Relaxed structures: MnCoNi14

A uniaxial stress strained MnCoNi14 along [010]. Positive strain is tensile. Indices refer to the conventional cell of the ordered crystal (Amm2). On the hexagonal axes of the simpler crystal in which Mn and Ni aren't told apart, [010] is of the type <11-20>. The atoms and the rest of the lattice relaxed, so that the only stress is the imposed one.

MnCoNi14 (Amm2), -1.2% uniaxial strain along [010], spin-polarized, relaxed in r2SCAN:
{"group": "Amm2", "cell": {"a": 8.112, "b": 4.886, "c": 8.609}, "sites": [["Co", "2a", 0, 0, 0.4968], ["Mn", "2a", 0, 0, 0.9973], ["Ni", "2b", 0.5, 0, 0.1702], ["Ni", "2b", 0.5, 0, 0.6691], ["Ni", "4c", 0.2474, 0, 0.3357], ["Ni", "4c", 0.2522, 0, 0.8345], ["Ni", "4d", 0, 0.2497, 0.7471], ["Ni", "4e", 0.5, 0.2491, 0.4182], ["Ni", "8f", 0.2514, 0.2491, 0.5849]]}

MnCoNi14 (Amm2), -1.2% uniaxial strain along [010], spin-polarized, relaxed in PBEsol:
{"group": "Amm2", "cell": {"a": 8.058, "b": 4.848, "c": 8.549}, "sites": [["Co", "2a", 0, 0, 0.4987], ["Mn", "2a", 0, 0, 0.9983], ["Ni", "2b", 0.5, 0, 0.1691], ["Ni", "2b", 0.5, 0, 0.6689], ["Ni", "4c", 0.2479, 0, 0.3348], ["Ni", "4c", 0.2508, 0, 0.8339], ["Ni", "4d", 0, 0.2498, 0.7488], ["Ni", "4e", 0.5, 0.25, 0.9189], ["Ni", "8f", 0.2497, 0.2491, 0.584]]}

MnCoNi14 (Amm2), -2.4% uniaxial strain along [010], spin-polarized, relaxed in r2SCAN:
{"group": "Amm2", "cell": {"a": 8.127, "b": 4.826, "c": 8.647}, "sites": [["Co", "2a", 0, 0, 0.4955], ["Mn", "2a", 0, 0, 0.9955], ["Ni", "2b", 0.5, 0, 0.172], ["Ni", "2b", 0.5, 0, 0.6706], ["Ni", "4c", 0.2473, 0, 0.3358], ["Ni", "4c", 0.2523, 0, 0.8343], ["Ni", "4d", 0, 0.2499, 0.7456], ["Ni", "4e", 0.5, 0.2493, 0.4199], ["Ni", "8f", 0.2513, 0.2494, 0.5848]]}

MnCoNi14 (Amm2), -2.4% uniaxial strain along [010], spin-polarized, relaxed in PBEsol:
{"group": "Amm2", "cell": {"a": 8.075, "b": 4.789, "c": 8.586}, "sites": [["Co", "2a", 0, 0, 0.4973], ["Mn", "2a", 0, 0, 0.9966], ["Ni", "2b", 0.5, 0, 0.1707], ["Ni", "2b", 0.5, 0, 0.6704], ["Ni", "4c", 0.2479, 0, 0.3348], ["Ni", "4c", 0.2508, 0, 0.8338], ["Ni", "4d", 0, 0.25, 0.7473], ["Ni", "4e", 0.5, 0.2499, 0.9204], ["Ni", "8f", 0.2497, 0.2492, 0.584]]}

MnCoNi14 (Amm2), -3.6% uniaxial strain along [010], spin-polarized, relaxed in r2SCAN:
{"group": "Amm2", "cell": {"a": 8.142, "b": 4.767, "c": 8.685}, "sites": [["Co", "2a", 0, 0, 0.4942], ["Mn", "2a", 0, 0, 0.9938], ["Ni", "2b", 0.5, 0, 0.1736], ["Ni", "2b", 0.5, 0, 0.672], ["Ni", "4c", 0.2471, 0, 0.3359], ["Ni", "4c", 0.2523, 0, 0.8341], ["Ni", "4d", 0, 0.25, 0.2442], ["Ni", "4e", 0.5, 0.2494, 0.4214], ["Ni", "8f", 0.2512, 0.2496, 0.5847]]}

MnCoNi14 (Amm2), -3.6% uniaxial strain along [010], spin-polarized, relaxed in PBEsol:
{"group": "Amm2", "cell": {"a": 8.091, "b": 4.73, "c": 8.623}, "sites": [["Co", "2a", 0, 0, 0.496], ["Mn", "2a", 0, 0, 0.995], ["Ni", "2b", 0.5, 0, 0.1723], ["Ni", "2b", 0.5, 0, 0.6719], ["Ni", "4c", 0.2478, 0, 0.3349], ["Ni", "4c", 0.2508, 0, 0.8337], ["Ni", "4d", 0, 0.2499, 0.2458], ["Ni", "4e", 0.5, 0.2499, 0.9219], ["Ni", "8f", 0.2497, 0.2494, 0.584]]}

MnCoNi14 (Amm2), -3.6% uniaxial strain along [010], other dimensions held, spin-polarized, relaxed in r2SCAN:
{"group": "Amm2", "cell": {"a": 8.097, "b": 4.767, "c": 8.57}, "sites": [["Co", "2a", 0, 0, 0.4953], ["Mn", "2a", 0, 0, 0.9952], ["Ni", "2b", 0.5, 0, 0.1722], ["Ni", "2b", 0.5, 0, 0.6709], ["Ni", "4c", 0.2474, 0, 0.3356], ["Ni", "4c", 0.2522, 0, 0.8342], ["Ni", "4d", 0, 0.2499, 0.7455], ["Ni", "4e", 0.5, 0.2494, 0.4204], ["Ni", "8f", 0.2511, 0.2495, 0.5847]]}

MnCoNi14 (Amm2), -3.6% uniaxial strain along [010], other dimensions held, spin-polarized, relaxed in PBEsol:
{"group": "Amm2", "cell": {"a": 8.041, "b": 4.73, "c": 8.511}, "sites": [["Co", "2a", 0, 0, 0.497], ["Mn", "2a", 0, 0, 0.9962], ["Ni", "2b", 0.5, 0, 0.1711], ["Ni", "2b", 0.5, 0, 0.6708], ["Ni", "4c", 0.248, 0, 0.3348], ["Ni", "4c", 0.2507, 0, 0.8338], ["Ni", "4d", 0, 0.25, 0.7468], ["Ni", "4e", 0.5, 0.2499, 0.9209], ["Ni", "8f", 0.2497, 0.2494, 0.584]]}
